Relaxed structures: Mn2Ga2S5

In Mn2Ga2S5, every Mn atom was replaced by Fe or Cu. Each began in the structure of Mn2Ga2S5, and the atoms and the lattice relaxed within its symmetry.

Mn2Ga2S5 (P-3m1), spin-polarized, not the ground state, relaxed in optB88-vdW (SIESTA):
{"group": "P-3m1", "cell": {"a": 3.705, "c": 15.331}, "sites": [["Ga", "2d", "1/3", "2/3", 0.6702], ["Mn", "2d", "1/3", "2/3", 0.0967], ["S", "1a", 0, 0, 0], ["S", "2d", "1/3", "2/3", 0.399], ["S", "2d", "1/3", "2/3", 0.8178]]}

Fe2Ga2S5 (P-3m1), spin-polarized, not the ground state, relaxed in r2SCAN+rVV10 (our DFT code):
{"group": "P-3m1", "cell": {"a": 3.623, "c": 15.054}, "sites": [["Fe", "2d", "1/3", "2/3", 0.0951], ["Ga", "2d", "1/3", "2/3", 0.6737], ["S", "1a", 0, 0, 0], ["S", "2d", "1/3", "2/3", 0.3942], ["S", "2d", "1/3", "2/3", 0.8197]]}

Cu2Ga2S5 (P-3m1), unstable to distortion according to a learned potential, relaxed in rVV10 (our DFT code):
{"group": "P-3m1", "cell": {"a": 3.657, "c": 14.923}, "sites": [["Cu", "2d", "1/3", "2/3", 0.0983], ["Ga", "2d", "1/3", "2/3", 0.6752], ["S", "1a", 0, 0, 0], ["S", "2d", "1/3", "2/3", 0.3958], ["S", "2d", "1/3", "2/3", 0.8261]]}

Cu2Ga2S5 (P-3m1), unstable to distortion according to a learned potential, relaxed in optB88-vdW (SIESTA):
{"group": "P-3m1", "cell": {"a": 3.66, "c": 15.007}, "sites": [["Cu", "2d", "1/3", "2/3", 0.097], ["Ga", "2d", "1/3", "2/3", 0.6765], ["S", "1a", 0, 0, 0], ["S", "2d", "1/3", "2/3", 0.3957], ["S", "2d", "1/3", "2/3", 0.8275]]}

Cu2Ga2S5 (P-3m1), held on the lattice of Mn2Ga2S5, relaxed in r2SCAN+rVV10 (our DFT code):
{"group": "P-3m1", "cell": {"a": 3.682, "c": 15.254}, "sites": [["Cu", "2d", "1/3", "2/3", 0.0928], ["Ga", "2d", "1/3", "2/3", 0.6899], ["S", "1a", 0, 0, 0], ["S", "2d", "1/3", "2/3", 0.376], ["S", "2d", "1/3", "2/3", 0.8353]]}

Cu2Ga2S5 (P-3m1), held on the lattice of Mn2Ga2S5, relaxed in rVV10 (our DFT code):
{"group": "P-3m1", "cell": {"a": 3.709, "c": 15.27}, "sites": [["Cu", "2d", "1/3", "2/3", 0.0966], ["Ga", "2d", "1/3", "2/3", 0.6826], ["S", "1a", 0, 0, 0], ["S", "2d", "1/3", "2/3", 0.3859], ["S", "2d", "1/3", "2/3", 0.8308]]}
